Tetragonal CrPd6In from first principles

The starting structure is a calculated one from the Alexandria database (agm005771633).

How was it computed?
We optimised the atoms and lattice with plane-wave PBEsol in VASP, keeping the symmetry. We then ran r2SCAN (VASP) and MGGAC (VASP) on the result. For comparison we relaxed it with the machine-learned potential SevenNet-l3i5.

Computing times, on virtual CPUs of a shared Intel Xeon server
Method | k-points | One run
PBEsol (VASP) | 6×6×6 | not given
r2SCAN (VASP) | 6×6×6 | not given
MGGAC (VASP) | 6×6×6 | not given
SevenNet-l3i5 | n/a | under 1 s on 1 CPU
PBEsol+DMFT (w2dynamics) | 10×10×6 | 12 min on 16 CPUs
One run is the wall time to compute the 16-atom cell from scratch, at fixed geometry with those k-points, plus any analysis of its bands, orbitals and charges, which differs between methods. DMFT's k-points and times are for primitive cells, which can have fewer atoms, and one run covers its bands and all the iterations of its loop.

MGGAC is a meta-GGA whose exchange comes from a model hole and depends on the kinetic energy density alone. The density of states is a broadened average over interpolated bands, and can be 20% or more from the value at the Fermi level itself. Bulk CrPd6In was computed with one antiparallel order, which can lower its symmetry. At its relaxed geometry under PBEsol, the parallel order ends about 45 meV per magnetic atom higher, and no other order was tried.

Where are the atoms?
{"space_group": "P4/mmm (No. 123)", "abc_angstrom": [3.9, 3.9, 7.829], "angles": [90, 90, 90], "sites": [["Cr", "1a", 0, 0, 0], ["Pd", "1c", 0.5, 0.5, 0], ["Pd", "1d", 0.5, 0.5, 0.5], ["Pd", "4i", 0, 0.5, 0.2386], ["In", "1b", 0, 0, 0.5]]}

What is known of its stability?
At 0 K, SevenNet-l3i5 finds no imaginary vibration in a supercell of 64 atoms.

What does the calculation predict?
Property | Method and value
Formation energy (eV/atom) | PBEsol gives −0.255, SevenNet-l3i5 gives −0.292
Volume per atom (Å³) | PBEsol gives 14.89, SevenNet-l3i5 gives 15.90
Bulk modulus (GPa) | SevenNet-l3i5 gives 154
Density of states within 0.4 eV of E_F (states/eV per atom) | PBEsol gives 0.91, r2SCAN gives 0.82, MGGAC gives 0.78

It has no band gap in PBEsol, and the states at the Fermi level are mainly Pd d and Cr d. Dynamical mean-field theory (PBEsol+DMFT in w2dynamics; U = 4.5 eV and J = 0.7 eV on Cr d; U = 5.1 eV and J = 0.7 eV on Pd d) describes the paramagnet at 600 K. Such results depend on U and J. The paramagnet is a metal whose carriers scatter off the localised d electrons of Cr, so no mass enhancement is given. It has unscreened d moments of up to 4.1 μB.